Crystal record: PbGe2F6 (C2/m)

The starting structure is a calculated one from the Alexandria database (agm005676775).

r2SCAN: meta-GGA DFT (our DFT code), gave the structure
HSE06: hybrid DFT (our DFT code), at the r2SCAN geometry
PBEsol: plane-wave DFT (our DFT code), relaxed for itself

Computing times, on virtual CPUs of a shared AMD EPYC server
Method | k-points | One run
r2SCAN (our DFT code) | 4×4×6 | 32 s on 1 CPU
PBEsol (our DFT code) | 4×4×6 | 19 s on 1 CPU
LAK (VASP) | 4×4×6 | not given
HSE06 (our DFT code) | 3×3×3 | 36 s on 1 CPU
DD-r2SCANH (our DFT code) | 3×3×3 | 67 s on 1 CPU
One run is the wall time to compute the 9-atom cell from scratch, at fixed geometry with those k-points, plus any analysis of its bands, orbitals and charges, which differs between methods. One run of DD-r2SCANH (our DFT code) leaves out the run for its permittivity.

Spin-orbit coupling is left out of the properties listed below, though the crystal holds Pb.

Band gap (eV): r2SCAN gives 3.64, HSE06 gives 4.32, PBEsol gives 3.23
Formation energy (eV/atom): r2SCAN gives −2.318, PBEsol gives −2.154
Volume per atom (Å³): r2SCAN gives 16.94, PBEsol gives 16.95
Mean static permittivity: r2SCAN gives 16.6, PBEsol gives 17.8
Harmonic-mean electron mass (m_e): r2SCAN gives 0.785, PBEsol gives 0.767

In r2SCAN the gap is indirect; the valence edge is mainly Ge s and F p; the conduction edge is mainly Pb p and Ge p. The hybrid DD-r2SCANH in our DFT code disagrees on the band gap, giving 5.85 eV. Local-orbital LDA in the program SIESTA disagrees on the volume per atom, giving 15.60 Å³.

At 0 K, r2SCAN finds no imaginary vibration at the zone centre, though PBEsol finds it unstable, with imaginary vibration at the zone centre (down to 29i cm⁻¹).

Monoclinic, C2/m (No. 12), with a = 9.978 Å, b = 6.805 Å, c = 4.558 Å, β = 99.8°
F 4i (0.144, 0, 0.588), 8j (0.139, 0.304, 0.153)
Ge 4i (0.333, 0, 0.563)
Pb 2a (0, 0, 0)

Ge has 3 F at 1.84 to 1.91 Å; Pb has 8 F at 2.52 to 2.82 Å.